Relaxed structures: Nb2Co3Cu

One point defect at a time was put into Nb2Co3Cu: Co vacancy; Cu vacancy; Co-on-Nb antisite. The perfect cell has 24 atoms. Its lattice was held, and the atoms relaxed.

A neutral Co vacancy in Nb2Co3Cu (R-3m), 24-atom cell, spin-polarized, relaxed in r2SCAN:
{"group": "C2/m", "cell": {"a": 9.431, "b": 9.589, "c": 6.725, "beta": 91.35}, "sites": [["Co", "2a", 0, 0, 0], ["Co", "4f", 0.25, 0.25, 0.5], ["Co", "8j", 0.1172, 0.3777, 0.757], ["Co", "8j", 0.1269, 0.1261, 0.7503], ["Cu", "4h", 0, 0.2505, 0.5], ["Cu", "4i", 0.2386, 0.5, 0.0054], ["Nb", "4i", 0.1264, 0.5, 0.38], ["Nb", "4i", 0.1282, 0, 0.3769], ["Nb", "8j", 0.1247, 0.2451, 0.1246]]}

A neutral Co vacancy in Nb2Co3Cu (R-3m), 24-atom cell, spin-polarized, relaxed in PBEsol:
{"group": "C2/m", "cell": {"a": 9.391, "b": 9.54, "c": 6.693, "beta": 91.29}, "sites": [["Co", "2a", 0, 0, 0], ["Co", "4f", 0.25, 0.25, 0.5], ["Co", "8j", 0.1187, 0.3747, 0.7509], ["Co", "8j", 0.1269, 0.1242, 0.7542], ["Cu", "4h", 0, 0.2458, 0.5], ["Cu", "4i", 0.2357, 0.5, 0.0035], ["Nb", "4i", 0.1128, 0.5, 0.3625], ["Nb", "4i", 0.1327, 0, 0.3897], ["Nb", "8j", 0.1255, 0.2389, 0.1291]]}

A neutral Cu vacancy in Nb2Co3Cu (R-3m), 24-atom cell, spin-polarized, relaxed in r2SCAN:
{"group": "R-3m", "cell": {"a": 9.589, "c": 11.453}, "sites": [["Co", "18g", 0, 0.2494, 0.5], ["Co", "18h", 0.0822, 0.1643, 0.1556], ["Cu", "9e", 0, 0.5, 0], ["Nb", "6c", 0, 0, 0.3741], ["Nb", "18h", 0.006, 0.503, 0.3781]]}

A neutral Cu vacancy in Nb2Co3Cu (R-3m), 24-atom cell, spin-polarized, relaxed in PBEsol:
{"group": "R-3m", "cell": {"a": 9.54, "c": 11.409}, "sites": [["Co", "18g", 0, 0.2501, 0.5], ["Co", "18h", 0.0813, 0.1627, 0.1574], ["Cu", "9e", 0, 0.5, 0], ["Nb", "6c", 0, 0, 0.3742], ["Nb", "18h", 0.0013, 0.5006, 0.6254]]}

A neutral Co-on-Nb antisite in Nb2Co3Cu (R-3m), 24-atom cell, spin-polarized, relaxed in r2SCAN:
{"group": "R3m", "cell": {"a": 9.589, "c": 11.453}, "sites": [["Co", "3a", 0, 0, 0.6243], ["Co", "9b", 0.0829, 0.1658, 0.1659], ["Co", "9b", 0.1661, 0.0831, 0.8314], ["Co", "18c", 0.0001, 0.2487, 0.5011], ["Cu", "3a", 0, 0, 0.999], ["Cu", "9b", 0.0014, 0.5007, 0.9998], ["Nb", "3a", 0, 0, 0.3894], ["Nb", "9b", 0.0157, 0.5078, 0.3738], ["Nb", "9b", 0.167, 0.3339, 0.956]]}

A neutral Co-on-Nb antisite in Nb2Co3Cu (R-3m), 24-atom cell, spin-polarized, relaxed in PBEsol:
{"group": "R3m", "cell": {"a": 9.54, "c": 11.409}, "sites": [["Co", "3a", 0, 0, 0.6301], ["Co", "9b", 0.0817, 0.1635, 0.169], ["Co", "9b", 0.1648, 0.0824, 0.8333], ["Co", "18c", 0.0834, 0.4146, 0.1658], ["Cu", "3a", 0, 0, 0.0014], ["Cu", "9b", 0.0005, 0.5003, 0], ["Nb", "3a", 0, 0, 0.3974], ["Nb", "9b", 0.0219, 0.511, 0.3676], ["Nb", "9b", 0.1685, 0.3371, 0.9554]]}
